Relaxed structures: HfZr2Ni4Bi4

One point defect at a time was put into HfZr2Ni4Bi4: Ni vacancy; Bi vacancy (8-fold site); Bi vacancy (4-fold site). The perfect cell has 33 atoms. Its lattice was held, and the atoms relaxed.

HfZr2Ni4Bi4 (Fmm2), relaxed in r2SCAN:
{"group": "Fmm2", "cell": {"a": 8.76, "b": 8.76, "c": 12.22}, "sites": [["Bi", "4a", 0, 0, 0.2679], ["Bi", "4a", 0, 0, 0.7319], ["Bi", "8b", 0.25, 0.25, 0], ["Hf", "4a", 0, 0, 0], ["Ni", "8c", 0, 0.2337, 0.1295], ["Ni", "8d", 0.2337, 0, 0.8705], ["Zr", "8b", 0.25, 0.25, 0.25]]}

HfZr2Ni4Bi4 (Fmm2), relaxed in PBEsol:
{"group": "Fmm2", "cell": {"a": 8.702, "b": 8.702, "c": 12.134}, "sites": [["Bi", "4a", 0, 0, 0.2688], ["Bi", "4a", 0, 0, 0.7311], ["Bi", "8b", 0.25, 0.25, 0], ["Hf", "4a", 0, 0, 0], ["Ni", "8c", 0, 0.2338, 0.1294], ["Ni", "8d", 0.2338, 0, 0.8706], ["Zr", "8b", 0.25, 0.25, 0.25]]}

HfZr2Ni4Bi4 (Fmm2), relaxed in r2SCAN+rVV10:
{"group": "Fmm2", "cell": {"a": 8.725, "b": 8.725, "c": 12.167}, "sites": [["Bi", "4a", 0, 0, 0.2683], ["Bi", "4a", 0, 0, 0.7315], ["Bi", "8b", 0.25, 0.25, 0], ["Hf", "4a", 0, 0, 0], ["Ni", "8c", 0, 0.234, 0.1293], ["Ni", "8d", 0.2339, 0, 0.8707], ["Zr", "8b", 0.25, 0.25, 0.25]]}

A neutral Ni vacancy in HfZr2Ni4Bi4 (Fmm2), 33-atom cell, relaxed in r2SCAN:
32
Lattice="-3.0973 3.0973 6.1098 3.0973 -3.0973 6.1098 6.1945 12.389 0" pbc="T T T"
Bi 3.088 6.195 0.012
Ni 1.433 4.741 1.591
Ni 4.737 7.645 1.593
Bi 3.09 3.091 2.839
Bi 3.104 9.299 2.839
Zr 6.229 9.328 3.018
Zr -0.007 3.084 3.067
Zr 3.085 6.195 3.066
Bi 0.029 -0.029 3.212
Ni 1.648 1.631 4.53
Ni 4.538 4.551 4.533
Ni 1.644 7.851 4.533
Ni 4.563 10.741 4.53
Bi 3.098 -0.017 6.102
Hf -3.048 3.048 6.136
Bi -0.005 3.101 6.125
Hf 3.083 3.097 6.109
Bi 3.096 6.204 6.122
Hf 3.097 9.306 6.109
Bi 6.211 9.291 6.102
Bi 3.094 12.394 6.125
Ni 1.659 -1.659 7.672
Ni 1.647 4.555 7.703
Ni 4.551 7.859 7.701
Bi -0.016 0.016 8.93
Zr -0.036 3.063 9.128
Zr 3.096 6.207 9.176
Zr 6.208 9.298 9.177
Bi 3.08 3.098 9.386
Bi 3.097 9.309 9.386
Ni 1.433 1.446 10.636
Ni 4.749 10.956 10.636

A neutral Ni vacancy in HfZr2Ni4Bi4 (Fmm2), 33-atom cell, relaxed in PBEsol:
32
Lattice="-3.0767 3.0767 6.067 3.0767 -3.0767 6.067 6.1534 12.3068 0" pbc="T T T"
Ni 1.423 4.71 1.579
Ni 4.709 7.597 1.58
Bi 3.067 3.07 2.809
Bi 3.084 9.239 2.809
Zr -0.01 3.063 3.046
Zr 3.065 6.155 3.043
Zr 6.187 9.267 2.999
Bi 0.032 -0.032 3.194
Ni 1.633 1.619 4.499
Ni 4.508 4.521 4.501
Ni 1.632 7.799 4.501
Ni 4.535 10.674 4.499
Bi 3.079 -0.017 6.059
Hf -3.028 3.028 6.098
Bi -0.01 3.064 6.086
Hf 3.061 3.076 6.067
Bi 6.144 3.079 6.079
Bi 3.074 6.163 6.079
Hf 3.078 9.245 6.067
Bi 6.171 9.228 6.059
Bi 3.089 12.317 6.086
Ni 1.645 -1.645 7.62
Ni 1.633 4.521 7.647
Ni 4.521 7.807 7.646
Bi -0.023 0.023 8.844
Zr -0.037 3.043 9.066
Zr 3.075 6.165 9.11
Zr 6.167 9.24 9.113
Bi 3.059 3.076 9.333
Bi 3.077 9.247 9.333
Ni 1.422 1.43 10.563
Ni 4.723 10.884 10.563

A neutral Bi vacancy (8-fold site) in HfZr2Ni4Bi4 (Fmm2), 33-atom cell, spin-polarized, relaxed in r2SCAN:
32
Lattice="-3.0973 3.0973 6.1098 3.0973 -3.0973 6.1098 6.1945 12.389 0" pbc="T T T"
Ni 1.439 4.761 1.614
Ni 4.755 7.646 1.566
Bi 3.072 3.095 2.82
Bi 3.097 9.292 2.818
Zr 3.102 6.197 3.044
Zr 6.218 9.312 3.03
Zr 0 3.097 3.227
Bi 0.01 0.011 3.279
Ni 1.706 1.601 4.544
Ni 4.545 4.528 4.515
Ni 1.645 7.85 4.512
Ni 4.55 10.734 4.512
Hf 3.1 -3.082 6.107
Hf 3.094 3.082 6.107
Bi 3.092 6.187 6.084
Hf 3.097 9.292 6.093
Bi 6.198 9.3 6.101
Bi 3.102 12.396 6.084
Bi 3.097 0 6.188
Ni -1.644 1.644 7.674
Ni 1.644 4.55 7.674
Ni 4.537 7.841 7.676
Ni 7.852 10.725 7.723
Bi 0.025 0.002 8.93
Zr 3.074 6.175 9.14
Zr 0 3.097 9.159
Zr 6.19 9.289 9.154
Bi 3.087 3.086 9.389
Bi 3.097 9.292 9.375
Ni 4.747 10.959 10.624
Ni 1.391 1.497 10.653
Bi 3.094 6.187 12.211

A neutral Bi vacancy (8-fold site) in HfZr2Ni4Bi4 (Fmm2), 33-atom cell, spin-polarized, relaxed in PBEsol:
32
Lattice="-3.0767 3.0767 6.067 3.0767 -3.0767 6.067 6.1534 12.3068 0" pbc="T T T"
Ni 1.422 4.732 1.59
Ni 4.723 7.593 1.56
Bi 3.045 3.078 2.79
Bi 3.077 9.23 2.788
Zr 3.08 6.157 3.024
Zr 6.177 9.245 3.014
Zr 0 3.077 3.146
Bi 0.006 0.006 3.271
Ni 1.676 1.596 4.509
Ni 4.505 4.5 4.49
Ni 1.635 7.801 4.484
Ni 4.518 10.659 4.484
Bi 3.07 6.151 6.047
Bi 3.084 12.309 6.047
Bi 3.077 0 6.123
Hf -3.049 3.081 6.071
Hf 3.049 3.073 6.071
Bi 6.144 3.072 6.06
Hf 3.077 9.23 6.054
Bi 6.163 9.235 6.06
Ni -1.627 1.628 7.63
Ni 1.627 4.526 7.63
Ni 4.507 7.791 7.627
Ni 1.655 -1.656 7.657
Bi 0.031 -0.001 8.857
Zr 0 3.077 9.089
Zr 3.053 6.139 9.081
Zr 6.15 9.226 9.091
Bi 3.071 3.071 9.338
Bi 3.077 9.23 9.328
Ni 1.401 1.48 10.576
Ni 4.725 10.884 10.557

A neutral Bi vacancy (4-fold site) in HfZr2Ni4Bi4 (Fmm2), 33-atom cell, relaxed in r2SCAN:
{"group": "Fmm2", "cell": {"a": 8.76, "b": 26.281, "c": 12.22}, "sites": [["Bi", "4a", 0, 0, 0.7376], ["Bi", "8b", 0.25, 0.25, 0.4993], ["Bi", "8c", 0, 0.1652, 0.2276], ["Bi", "8c", 0, 0.166, 0.7677], ["Bi", "16e", 0.2487, 0.0829, 0.9999], ["Hf", "4a", 0, 0, 0.0087], ["Hf", "8c", 0, 0.1656, 0.4976], ["Ni", "8c", 0, 0.0777, 0.8724], ["Ni", "8c", 0, 0.0885, 0.3725], ["Ni", "8c", 0, 0.2436, 0.3681], ["Ni", "8d", 0.238, 0, 0.1308], ["Ni", "16e", 0.2329, 0.1662, 0.6288], ["Zr", "8b", 0.25, 0.25, 0.2491], ["Zr", "16e", 0.2492, 0.0818, 0.25]]}

A neutral Bi vacancy (4-fold site) in HfZr2Ni4Bi4 (Fmm2), 33-atom cell, relaxed in PBEsol:
{"group": "Fmm2", "cell": {"a": 8.702, "b": 26.107, "c": 12.134}, "sites": [["Bi", "4a", 0, 0, 0.7358], ["Bi", "8b", 0.25, 0.25, 0.4994], ["Bi", "8c", 0, 0.1653, 0.2269], ["Bi", "8c", 0, 0.1661, 0.7686], ["Bi", "16e", 0.2487, 0.0828, 0.0003], ["Hf", "4a", 0, 0, 0.0074], ["Hf", "8c", 0, 0.1654, 0.497], ["Ni", "8c", 0, 0.0777, 0.8724], ["Ni", "8c", 0, 0.0879, 0.3719], ["Ni", "8c", 0, 0.2437, 0.3682], ["Ni", "8d", 0.2366, 0, 0.1313], ["Ni", "16e", 0.2328, 0.1661, 0.6287], ["Zr", "8b", 0.25, 0.25, 0.2492], ["Zr", "16e", 0.2491, 0.0819, 0.2505]]}

A neutral Bi vacancy (4-fold site) in HfZr2Ni4Bi4 (Fmm2), 33-atom cell, relaxed in r2SCAN+rVV10:
{"group": "Fmm2", "cell": {"a": 8.725, "b": 26.175, "c": 12.167}, "sites": [["Bi", "4a", 0, 0, 0.7372], ["Bi", "8b", 0.25, 0.25, 0.4994], ["Bi", "8c", 0, 0.1652, 0.2274], ["Bi", "8c", 0, 0.166, 0.7681], ["Bi", "16e", 0.2487, 0.0829, 0.9999], ["Hf", "4a", 0, 0, 0.0087], ["Hf", "8c", 0, 0.1655, 0.4974], ["Ni", "8c", 0, 0.0777, 0.8726], ["Ni", "8c", 0, 0.088, 0.3724], ["Ni", "8c", 0, 0.2437, 0.3683], ["Ni", "8d", 0.2384, 0, 0.1304], ["Ni", "16e", 0.2331, 0.1662, 0.6286], ["Zr", "8b", 0.25, 0.25, 0.2492], ["Zr", "16e", 0.2488, 0.0817, 0.2501]]}
